Relaxed structures: MgTaIrZn

Films of MgTaIrZn with (110) faces were cut to different thicknesses. Each has the bulk's composition, and bare surfaces. The in-plane lattice was held at the bulk's, and all atoms relaxed.

MgTaIrZn (F-43m), relaxed in PBEsol:
{"group": "F-43m", "cell": {"a": 6.263}, "sites": [["Ir", "4c", 0.25, 0.25, 0.25], ["Mg", "4a", 0, 0, 0], ["Ta", "4b", 0, 0, 0.5], ["Zn", "4d", 0.25, 0.25, 0.75]]}

MgTaIrZn (F-43m), relaxed in r2SCAN+SOC:
{"group": "F-43m", "cell": {"a": 6.284}, "sites": [["Ir", "4c", 0.25, 0.25, 0.25], ["Mg", "4a", 0, 0, 0], ["Ta", "4b", 0, 0, 0.5], ["Zn", "4d", 0.25, 0.25, 0.75]]}

The (110) surface of MgTaIrZn (F-43m), 4.4 Å film, relaxed in r2SCAN:
8
Lattice="6.2857 0 0 0 4.4446 0 0 0 15.2145" pbc="T T F"
Mg 3.234 2.222 6.143
Zn 1.416 0 6.554
Ta 6.187 2.222 6.568
Ir 4.878 0 6.892
Ir 1.735 2.222 8.322
Ta 3.044 0 8.646
Zn 4.559 2.222 8.661
Mg 0.091 0 9.072

The (110) surface of MgTaIrZn (F-43m), 4.4 Å film, relaxed in PBEsol:
8
Lattice="6.2626 0 0 0 4.4283 0 0 0 15.2145" pbc="T T F"
Mg 3.223 2.214 6.133
Zn 1.407 0 6.562
Ta 6.167 2.214 6.578
Ir 4.859 0 6.891
Ir 1.728 2.214 8.324
Ta 3.036 0 8.636
Zn 4.539 2.214 8.652
Mg 0.092 0 9.082

The (110) surface of MgTaIrZn (F-43m), 4.4 Å film, relaxed in r2SCAN+SOC:
8
Lattice="6.2844 0 0 0 4.4437 0 0 0 15.2145" pbc="T T F"
Mg 3.236 2.222 6.138
Zn 1.41 0 6.555
Ta 6.185 2.222 6.568
Ir 4.88 0 6.889
Ir 1.737 2.222 8.326
Ta 3.043 0 8.647
Zn 4.552 2.222 8.659
Mg 0.094 0 9.076

The (110) surface of MgTaIrZn (F-43m), 8.9 Å film, relaxed in r2SCAN:
16
Lattice="6.2857 0 0 0 4.4446 0 0 0 19.6436" pbc="T T F"
Mg 3.213 2.222 6.149
Zn 1.481 0 6.446
Ta 6.218 2.222 6.573
Ir 4.819 0 6.748
Ir 1.644 2.222 8.587
Zn 4.628 2.222 8.624
Ta 3.111 0 8.663
Mg 0.028 0 8.808
Mg 3.171 2.222 10.836
Zn 1.485 0 11.02
Ta 6.254 2.222 10.981
Ir 4.787 0 11.057
Ir 1.677 2.222 12.895
Ta 3.075 0 13.071
Zn 4.623 2.222 13.198
Mg 0.07 0 13.494

The (110) surface of MgTaIrZn (F-43m), 8.9 Å film, relaxed in PBEsol:
16
Lattice="6.2626 0 0 0 4.4283 0 0 0 19.6436" pbc="T T F"
Mg 3.204 2.214 6.156
Zn 1.478 0 6.485
Ta 6.195 2.214 6.578
Ir 4.797 0 6.763
Ir 1.637 2.214 8.578
Zn 4.608 2.214 8.613
Ta 3.102 0 8.688
Mg 0.029 0 8.82
Mg 3.16 2.214 10.823
Zn 1.477 0 11.03
Ta 6.234 2.214 10.956
Ir 4.768 0 11.065
Ir 1.666 2.214 12.881
Ta 3.064 0 13.066
Zn 4.609 2.214 13.158
Mg 0.073 0 13.487

The (110) surface of MgTaIrZn (F-43m), 8.9 Å film, relaxed in r2SCAN+SOC:
16
Lattice="6.2844 0 0 0 4.4437 0 0 0 19.6436" pbc="T T F"
Mg 3.212 2.222 6.154
Zn 1.486 0 6.464
Ta 6.218 2.222 6.567
Ir 4.811 0 6.748
Ir 1.637 2.222 8.587
Zn 4.628 2.222 8.615
Ta 3.116 0 8.681
Mg 0.028 0 8.807
Mg 3.171 2.222 10.837
Zn 1.486 0 11.028
Ta 6.259 2.222 10.963
Ir 4.779 0 11.056
Ir 1.669 2.222 12.895
Ta 3.076 0 13.076
Zn 4.628 2.222 13.18
Mg 0.07 0 13.489

The (110) surface of MgTaIrZn (F-43m), 13.3 Å film, relaxed in r2SCAN:
24
Lattice="6.2857 0 0 0 4.4446 0 0 0 24.0727" pbc="T T F"
Mg 3.207 2.222 6.151
Zn 1.48 0 6.42
Ta 6.206 2.222 6.596
Ir 4.803 0 6.718
Ir 1.61 2.222 8.632
Ta 3.109 0 8.654
Zn 4.6 2.222 8.671
Mg 0.023 0 8.785
Ta 0.024 2.222 10.88
Mg 3.153 2.222 10.918
Zn 1.629 0 11
Ir 4.725 0 10.956
Ir 1.583 2.222 13.116
Zn 4.772 2.222 13.073
Mg 0.011 0 13.155
Ta 3.167 0 13.192
Mg 3.166 2.222 15.288
Zn 1.457 0 15.401
Ir 4.753 0 15.441
Ta 6.252 2.222 15.419
Ir 1.66 2.222 17.355
Ta 3.064 0 17.477
Zn 4.623 2.222 17.653
Mg 0.064 0 17.922

The (110) surface of MgTaIrZn (F-43m), 13.3 Å film, relaxed in PBEsol:
24
Lattice="6.2626 0 0 0 4.4283 0 0 0 24.0727" pbc="T T F"
Mg 3.194 2.214 6.171
Zn 1.476 0 6.465
Ta 6.183 2.214 6.617
Ir 4.784 0 6.741
Ir 1.609 2.214 8.631
Ta 3.101 0 8.679
Zn 4.585 2.214 8.68
Mg 0.028 0 8.805
Ta 0.025 2.214 10.881
Mg 3.137 2.214 10.918
Zn 1.621 0 11.013
Ir 4.702 0 10.961
Ir 1.571 2.214 13.112
Zn 4.752 2.214 13.059
Mg 0.005 0 13.155
Ta 3.156 0 13.192
Mg 3.159 2.214 15.267
Zn 1.453 0 15.392
Ir 4.74 0 15.442
Ta 6.233 2.214 15.394
Ir 1.653 2.214 17.332
Ta 3.051 0 17.456
Zn 4.607 2.214 17.608
Mg 0.063 0 17.901

The (110) surface of MgTaIrZn (F-43m), 13.3 Å film, relaxed in r2SCAN+SOC:
24
Lattice="6.2844 0 0 0 4.4437 0 0 0 24.0727" pbc="T T F"
Mg 3.2 2.222 6.158
Zn 1.473 0 6.434
Ta 6.206 2.222 6.596
Ir 4.804 0 6.724
Ir 1.609 2.222 8.628
Ta 3.112 0 8.661
Zn 4.598 2.222 8.667
Mg 0.025 0 8.791
Ta 0.027 2.222 10.876
Mg 3.154 2.222 10.914
Zn 1.629 0 11.008
Ir 4.727 0 10.962
Ir 1.585 2.222 13.111
Zn 4.771 2.222 13.065
Mg 0.012 0 13.159
Ta 3.169 0 13.197
Mg 3.167 2.222 15.282
Zn 1.456 0 15.406
Ir 4.751 0 15.444
Ta 6.255 2.222 15.411
Ir 1.662 2.222 17.348
Ta 3.064 0 17.476
Zn 4.615 2.222 17.639
Mg 0.058 0 17.914

The (110) surface of MgTaIrZn (F-43m), 17.7 Å film, relaxed in r2SCAN:
32
Lattice="6.2857 0 0 0 4.4446 0 0 0 28.5018" pbc="T T F"
Mg 3.202 2.222 6.146
Zn 1.472 0 6.405
Ta 6.202 2.222 6.591
Ir 4.799 0 6.706
Ta 3.103 0 8.639
Ir 1.602 2.222 8.628
Zn 4.599 2.222 8.67
Mg 0.017 0 8.774
Ir 4.726 0 10.943
Ta 0.012 2.222 10.888
Mg 3.148 2.222 10.906
Zn 1.622 0 10.972
Mg 0.016 0 13.149
Ir 1.585 2.222 13.121
Zn 4.729 2.222 13.095
Ta 3.164 0 13.166
Ta 0.021 2.222 15.335
Zn 1.586 0 15.406
Ir 4.728 0 15.38
Mg 3.159 2.222 15.353
Zn 4.765 2.222 17.53
Mg 0.006 0 17.595
Ta 3.155 0 17.614
Ir 1.583 2.222 17.558
Mg 3.16 2.222 19.727
Zn 1.456 0 19.832
Ir 4.745 0 19.874
Ta 6.246 2.222 19.863
Ir 1.656 2.222 21.795
Ta 3.06 0 21.911
Zn 4.615 2.222 22.097
Mg 0.06 0 22.356

The (110) surface of MgTaIrZn (F-43m), 17.7 Å film, relaxed in PBEsol:
32
Lattice="6.2626 0 0 0 4.4283 0 0 0 28.5018" pbc="T T F"
Mg 3.189 2.214 6.166
Zn 1.466 0 6.45
Ta 6.178 2.214 6.621
Ir 4.782 0 6.732
Ir 1.6 2.214 8.638
Ta 3.094 0 8.665
Zn 4.581 2.214 8.688
Mg 0.02 0 8.799
Ta 0.012 2.214 10.898
Mg 3.135 2.214 10.916
Zn 1.615 0 10.99
Ir 4.708 0 10.956
Ir 1.578 2.214 13.122
Zn 4.712 2.214 13.096
Mg 0.015 0 13.156
Ta 3.154 0 13.173
Ta 0.022 2.214 15.329
Mg 3.146 2.214 15.345
Zn 1.58 0 15.405
Ir 4.709 0 15.379
Ir 1.577 2.214 17.546
Zn 4.747 2.214 17.512
Mg 0.004 0 17.586
Ta 3.143 0 17.604
Mg 3.152 2.214 19.702
Zn 1.45 0 19.814
Ta 6.225 2.214 19.837
Ir 4.732 0 19.863
Ir 1.65 2.214 21.77
Ta 3.047 0 21.88
Zn 4.597 2.214 22.051
Mg 0.058 0 22.336

The (110) surface of MgTaIrZn (F-43m), 17.7 Å film, relaxed in r2SCAN+SOC:
32
Lattice="6.2844 0 0 0 4.4437 0 0 0 28.5018" pbc="T T F"
Mg 3.194 2.222 6.153
Zn 1.464 0 6.418
Ta 6.201 2.222 6.592
Ir 4.8 0 6.712
Ta 3.106 0 8.645
Ir 1.6 2.222 8.627
Zn 4.597 2.222 8.669
Mg 0.017 0 8.78
Ir 4.727 0 10.949
Ta 0.015 2.222 10.885
Mg 3.149 2.222 10.907
Zn 1.621 0 10.977
Ir 1.584 2.222 13.121
Zn 4.732 2.222 13.091
Mg 0.018 0 13.153
Ta 3.165 0 13.167
Ta 0.023 2.222 15.335
Mg 3.16 2.222 15.348
Zn 1.59 0 15.411
Ir 4.727 0 15.381
Zn 4.763 2.222 17.524
Mg 0.007 0 17.595
Ta 3.157 0 17.617
Ir 1.585 2.222 17.553
Mg 3.16 2.222 19.721
Zn 1.455 0 19.833
Ir 4.742 0 19.875
Ta 6.248 2.222 19.857
Ir 1.658 2.222 21.79
Ta 3.059 0 21.91
Zn 4.607 2.222 22.083
Mg 0.052 0 22.349
